Magnetic moments of In2CrO3 (Pnma)

The starting structure is that of Tl2SnO3 (Pnma), with Sn replaced by Cr, and Tl replaced by In.

Method
VASP relaxed the atoms and the lattice in PBE+U, with PBE PAW potentials (O, Cr_pv, In_d), a 520 eV cutoff, Gaussian smearing of 0.05 eV, U = 3.7 eV on Cr d and 3×7×2 k-points along the computed cell's own vectors. r2SCAN was run once at that geometry, with no U, from the same starting spins. Its potential for Cr has the 3p shell in the core. The spins are collinear and spin–orbit coupling is left out, so no moment has an orbital part. An atom's moment is the part within a sphere round it, so the atoms' moments needn't add up to the cell's. In a test, such moments on V to Ni lay typically 0.2 to 0.4 μB from measured ordered moments. In a test, a search of spin orders like the one below ended with antiparallel spins for three in four known antiferromagnets, and with parallel ones for seven in eight ferromagnets.

Computing times, on virtual CPUs of a shared Intel Xeon server
Method | k-points | Work | Runs | Total CPU time
PBE+U (VASP) | 3×7×2 | 1 cell of 24 atoms, relaxed | 8 | 5.6 h
r2SCAN (VASP) | 3×7×2 | 1 cell of 24 atoms, fixed geometry | 1 | 97 min
A total includes any relaxation, mostly from another method's geometry, and further runs for band edges, spin states, other properties or references, whose cells and meshes can differ.

In a metal, r2SCAN tends to overstate moments. The PBE+U formation energy is against the pure elements, each relaxed by the same method but with no U on Cr. It includes the fitted corrections of Wang et al. (2021) that the Materials Project uses: −0.687 eV for each O and −1.999 eV for each Cr. In a test on known compounds, such values lay typically 0.05 eV per atom from measured enthalpies, and over 0.18 in one case of ten. It doesn't show whether the crystal is stable against other compounds.

Structure
The crystal is orthorhombic (Pnma). Its 24-atom cell in fractional coordinates:
a, b, c = 9.318, 3.163, 11.485 Å; α, β, γ = 90°, 90°, 90°
O 0.3929 0.75 0.9601
O 0.6071 0.25 0.0399
O 0.8929 0.75 0.5399
O 0.1071 0.25 0.4601
O 0.1166 0.75 0.6793
O 0.8834 0.25 0.3207
O 0.6166 0.75 0.8207
O 0.3834 0.25 0.1793
O 0.3439 0.25 0.7671
O 0.6561 0.75 0.2329
O 0.8439 0.25 0.7329
O 0.1561 0.75 0.2671
Cr 0.5014 0.25 0.8867
Cr 0.4986 0.75 0.1133
Cr 0.0014 0.25 0.6133
Cr 0.9986 0.75 0.3867
In 0.1766 0.75 0.8745
In 0.8234 0.25 0.1255
In 0.6766 0.75 0.6255
In 0.3234 0.25 0.3745
In 0.3463 0.75 0.6277
In 0.6537 0.25 0.3723
In 0.8463 0.75 0.8723
In 0.1537 0.25 0.1277

Spin moments in μB, in the same order of atoms:
PBE+U: −0.05 −0.05 −0.05 −0.05 −0.03 −0.03 −0.03 −0.03 −0.02 −0.02 −0.02 −0.02 2.96 2.96 2.96 2.96 0.01 0.01 0.01 0.01 0.01 0.01 0.01 0.01
r2SCAN: −0.03 −0.03 −0.03 −0.03 −0.01 −0.01 −0.01 −0.01 −0.01 −0.01 −0.01 −0.01 2.90 2.90 2.90 2.90 0.02 0.02 0.02 0.02 0.02 0.02 0.02 0.02

Results
Property | Method and value
Net spin moment of the 24-atom cell | PBE+U gives 11.96 μB, r2SCAN gives 11.96 μB
Formation energy | PBE+U gives −1.697 eV/atom
Volume | PBE+U gives 14.10 Å³ per atom

In PBE+U the state given has parallel spins, and no gap or one of under 0.1 eV. Its spins started with sizes of 4 μB on Cr. The crystal was first relaxed from a start with parallel spins, and two other patterns of signs were then tried at that geometry. The first state is the one given. The nearest other had antiparallel spins that cancel, and lay 1 meV per atom of Cr above it. So small a difference leaves the true order open. The relaxation kept the symmetry of the atoms and their starting spins. Any distortions of under 0.02 Å were then averaged out.